Relaxed structures: MoVS2Se2

In MoVS2Se2, one Se atom in 8 (next to 3 Mo) was replaced by P or Sb. All runs used one cell of 24 atoms, in which the atoms and the lattice relaxed.

P substituting for Se (next to 3 Mo) in MoVS2Se2 (P3m1), 1 in 8, spin-polarized, relaxed in PBE+D3(BJ) (VASP):
{"group": "P3m1", "cell": {"a": 6.432, "c": 11.948}, "sites": [["Mo", "1a", 0, 0, 0.2425], ["Mo", "3d", 0.5015, 0.003, 0.2421], ["P", "1c", "2/3", "1/3", 0.3735], ["S", "1a", 0, 0, 0.8784], ["S", "1c", "2/3", "1/3", 0.1132], ["S", "3d", 0.0008, 0.5004, 0.8788], ["S", "3d", 0.1655, 0.3311, 0.1152], ["Se", "1a", 0, 0, 0.6227], ["Se", "3d", 0.1671, 0.3342, 0.3846], ["Se", "3d", 0.5014, 0.0027, 0.622], ["V", "1c", "2/3", "1/3", 0.7616], ["V", "3d", 0.1669, 0.3338, 0.7601]]}

Sb substituting for Se (next to 3 Mo) in MoVS2Se2 (P3m1), 1 in 8, spin-polarized, relaxed in PBE+D3(BJ) (VASP):
{"group": "P3m1", "cell": {"a": 6.441, "c": 12.161}, "sites": [["Mo", "1a", 0, 0, 0.2363], ["Mo", "3d", 0.5002, 0.0005, 0.2347], ["S", "1a", 0, 0, 0.8798], ["S", "1c", "2/3", "1/3", 0.112], ["S", "3d", 0.1664, 0.3327, 0.1109], ["S", "3d", 0.5002, 0.0004, 0.8792], ["Sb", "1c", "2/3", "1/3", 0.404], ["Se", "1a", 0, 0, 0.6271], ["Se", "3d", 0.0012, 0.5006, 0.6278], ["Se", "3d", 0.1666, 0.3332, 0.3767], ["V", "1c", "2/3", "1/3", 0.7626], ["V", "3d", 0.1663, 0.3325, 0.7634]]}
